Relaxed structures: ZrSnAs2I2

Biaxial strain was applied to ZrSnAs2I2 in the (100) plane. Positive strain is tensile. Indices refer to the conventional cell of the ordered crystal (P2/m). The atoms and the rest of the lattice relaxed, so that the only stress is the imposed one.

ZrSnAs2I2 (P2/m), +1% biaxial strain in the (100) plane, relaxed in PBE+D3(BJ) (GPAW):
{"group": "P2/m", "cell": {"a": 6.514, "b": 3.939, "c": 6.963, "beta": 91.33}, "sites": [["As", "2n", 0.2209, 0.5, 0.1793], ["I", "2m", 0.3136, 0, 0.7101], ["Sn", "1f", 0, 0.5, 0.5], ["Zr", "1a", 0, 0, 0]]}

ZrSnAs2I2 (P2/m), +2% biaxial strain in the (100) plane, relaxed in PBE+D3(BJ) (GPAW):
{"group": "P2/m", "cell": {"a": 6.429, "b": 3.978, "c": 7.032, "beta": 91.5}, "sites": [["As", "2n", 0.2196, 0.5, 0.1748], ["I", "2m", 0.3132, 0, 0.7077], ["Sn", "1f", 0, 0.5, 0.5], ["Zr", "1a", 0, 0, 0]]}

ZrSnAs2I2 (P2/m), +3% biaxial strain in the (100) plane, relaxed in PBE+D3(BJ) (GPAW):
{"group": "P2/m", "cell": {"a": 6.338, "b": 4.017, "c": 7.101, "beta": 91.68}, "sites": [["As", "2n", 0.218, 0.5, 0.1695], ["I", "2m", 0.3132, 0, 0.7055], ["Sn", "1f", 0, 0.5, 0.5], ["Zr", "1a", 0, 0, 0]]}

ZrSnAs2I2 (P2/m), +3% biaxial strain in the (100) plane, other dimensions held, relaxed in PBE+D3(BJ) (GPAW):
{"group": "P2/m", "cell": {"a": 6.598, "b": 4.017, "c": 7.101, "beta": 91.28}, "sites": [["As", "2n", 0.2107, 0.5, 0.1734], ["I", "2m", 0.306, 0, 0.7069], ["Sn", "1f", 0, 0.5, 0.5], ["Zr", "1a", 0, 0, 0]]}
